Computed properties of Mg3BeC8 (Immm)

Mg3BeC8 was derived from MgC2 (P42/mnm) by replacing 25% of the Mg by Be in an ordered pattern.

Structure relaxed by r2SCAN+rVV10 in our DFT code. Also run on that structure: the hybrid HSE06 (our DFT code). Relaxed separately: rVV10 (VASP).

Computing times, on virtual CPUs of a shared AMD EPYC server
Method | k-points | One run
r2SCAN+rVV10 (our DFT code) | 5×5×5 | 24 s on 1 CPU
r2SCAN+rVV10 (VASP) | 5×5×5 | not given
rVV10 (VASP) | 5×5×5 | not given
HSE06 (our DFT code) | 3×3×3 | 24 s on 1 CPU
HSE06+BSE (VASP) | 6×6×6 | not given
One run is the wall time to compute the 12-atom cell from scratch, at fixed geometry with those k-points, plus any analysis of its bands, orbitals and charges, which differs between methods. The time of a method with +BSE in its name includes its semilocal bands and screening, but not the run whose gap it borrows.

A machine-learned potential finds that this structure, once disturbed, distorts and gains at least 61 meV per atom. The formation energy's elemental references include diamond-cubic C.

The crystal is orthorhombic (Immm). Its primitive cell in fractional coordinates:
a, b, c = 5.593, 5.197, 6.203 Å; α, β, γ = 114.77°, 116.8°, 90°
C 0 0.6216 0
C 0.5 0.1179 0
C 0 0.3784 0
C 0.5 0.8821 0
C 0.6452 0.7567 0.5135
C 0.1318 0.2433 0.4865
C 0.8682 0.7567 0.5135
C 0.3548 0.2433 0.4865
Be 0 0 0
Mg 0.5 0.5 0
Mg 0.2541 0.7541 0.5081
Mg 0.7459 0.2459 0.4919

At 0 K, r2SCAN+rVV10 finds it unstable, with imaginary vibration at the zone centre (down to 234i cm⁻¹). In r2SCAN+rVV10 it is unstable against its elements.

Property | r2SCAN+rVV10 | HSE06 | rVV10
Band gap (eV) | 2.65 | 3.50 | 2.49
Formation energy (eV/atom) | 0.453 | n/a | 0.385
Volume per atom (Å³) | 11.84 | n/a | 12.15
Harmonic-mean electron mass (m_e) | 0.409 | n/a | 0.432

In r2SCAN+rVV10 the gap is nearly direct in this ordered cell; the valence edge is mainly C p; the conduction edge is mainly C p. Excitons were added by the Bethe-Salpeter equation (HSE06+BSE, in VASP), on r2SCAN bands moved rigidly to the gap of HSE06. The equation's k-mesh and limited bands can put its refractive index 5% off, or 10% near the absorption edge. HSE06's gap is often 1 to 3 eV too narrow in a wide-gap crystal, and about 1 eV in a thin film, which puts the excitons too low by as much, and an index up to 15% too high. In HSE06+BSE, the mean refractive index at 589 nm is 2.21. The cohesive energies that follow leave out zero-point motion and spin-orbit coupling. Auxiliary-field quantum Monte Carlo (AFQMC, in our DFT code with VASP) gives a cohesive energy of 5.29 ± 0.06 eV/atom at the r2SCAN+rVV10 geometry, while PBEsol gives 5.63, r2SCAN gives 5.32, Hartree-Fock gives 3.65 and the RPA on Hartree-Fock's orbitals gives 4.95.